Hf3N (P6322)

The starting structure is a calculated one from the Alexandria database (agm005543162).

How was it computed?
We optimised the atoms and lattice with plane-wave r2SCAN in VASP, keeping the symmetry. We then ran the hybrid HSE06 (VASP) and RPA@r2SCAN (VASP) on the result. For comparison we relaxed it with PBEsol (VASP).

Computing times, on virtual CPUs of a shared Intel Xeon server
Method | k-points | One run
r2SCAN (VASP) | 8×8×7 | 4.2 min on 1 CPU
PBEsol (VASP) | 8×8×7 | 2.2 min on 1 CPU
SCAN (VASP) | 8×8×7 | 4.1 min on 2 CPUs
rMS-RPBEl (VASP) | 8×8×7 | 4.5 min on 1 CPU
HSE06 (VASP) | 6×6×6 | 12 min on 16 CPUs
HSE12 (VASP) | 6×6×6 | 12 min on 16 CPUs
RPA@r2SCAN (VASP) | n/a | 2.9 h on 16 CPUs
One run is the wall time to compute the 8-atom cell from scratch, at fixed geometry with those k-points, plus any analysis of its bands, orbitals and charges, which differs between methods. HSE06 (VASP) takes its exact exchange from every second k-point along each axis. HSE12 (VASP) takes its exact exchange from every second k-point along each axis. The RPA's time for a cell covers about twenty starts of its program, on the primitive cell and several k-meshes, which count as one run.

The RPA's numerical error is about 5 meV per atom in a crystal with a clear gap and 15 in one without, or at times three times that, so it doesn't resolve smaller differences. HSE06 tends to make a metal's bands too wide and its moments too large, so a GGA is often nearer to measurement. The density of states is a broadened average over interpolated bands, and can be 20% or more from the value at the Fermi level itself.

Where are the atoms?
The crystal is hexagonal (P6322). Its primitive cell in POSCAR format:
Hf3N
1.0
5.5504 0 0
-2.7752 4.8068 0
0 0 5.1737
N Hf
2 6
Direct
0.3333 0.6667 0.75
0.6667 0.3333 0.25
0.3466 0 0.5
0.3466 0.3466 0
0 0.3466 0.5
0.6534 0 0
0.6534 0.6534 0.5
0 0.6534 0

What does the calculation predict?
Property | r2SCAN | HSE06 | PBEsol | RPA@r2SCAN
Formation energy (eV/atom) | −1.103 | n/a | −1.078 | −0.956
Volume per atom (Å³) | 17.25 | n/a | 16.92 | n/a
Bulk modulus (GPa) | 168 | n/a | 166 | n/a
Density of states within 0.4 eV of E_F (states/eV per atom) | 0.44 | 0.27 | 0.54 | n/a
Shear modulus (GPa) | 88 | n/a | 84 | n/a
Debye temperature from elasticity (K) | 330 | n/a | 324 | n/a

It has no band gap in r2SCAN, and the states at the Fermi level are mainly Hf d. It has none in HSE06 or HSE12 either. The machine-learned potential SevenNet-l3i5 disagrees on the shear modulus, giving 56 GPa.

What is known of its stability?
At 0 K, PBEsol finds no imaginary vibration at the zone centre.